Computed properties of ZrPbSi3Ge5 (Imm2)

ZrPbSi3Ge5 was derived from Sn2Si3Ge5 (I-4m2; itself made from SiGe by substitution) by replacing Sn by Pb, then replacing 50% of the Pb by Zr in an ordered pattern.

Method
PBEsol: plane-wave DFT, gave the structure
MACE-MPA-0: machine-learned potential, relaxed for itself
r2SCAN: meta-GGA DFT, relaxed for itself

Computing times, on virtual CPUs of a shared Intel Xeon (Granite Rapids) server
Method | k-points | One run
PBEsol | 8×8×8 | 5.3 min on 2 CPUs
r2SCAN | 8×8×8 | 2.4 min on 4 CPUs
MACE-MPA-0 | n/a | under 1 s on 1 CPU
One run is the wall time to compute the 10-atom cell from scratch, at fixed geometry with those k-points, plus any analysis of its bands, orbitals and charges, which differs between methods.

A machine-learned potential finds that this structure, once disturbed, distorts and gains at least 151 meV per atom. The density of states is a broadened average over interpolated bands, and can be 20% or more from the value at the Fermi level itself.

Structure
Orthorhombic, Imm2 (No. 44), with a = 4.009 Å, b = 4.010 Å, c = 30.357 Å
Si 2a (0, 0, 0.0005), 2a (0, 0, 0.2045), 2a (0, 0, 0.7948)
Ge 2b (0, 1/2, 0.0453), 2b (1/2, 0, 0.1600), 2b (0, 1/2, 0.2497), 2b (1/2, 0, 0.3390), 2b (0, 1/2, 0.4559)
Zr 2a (0, 0, 0.6028)
Pb 2a (0, 0, 0.3977)

Properties
Property | PBEsol | MACE-MPA-0 | r2SCAN
Formation energy (eV/atom) | 0.241 | 0.198 | 0.207
Volume per atom (Å³) | 24.40 | 24.75 | 24.68
Density of states within 0.4 eV of E_F (states/eV per atom) | 0.33 | n/a | 0.21

It has no band gap in PBEsol, and the states at the Fermi level are mainly Ge p and Zr d.

Stability
At 0 K, MACE-MPA-0 finds almost no stiffness against one strain. In PBEsol it is unstable against its elements.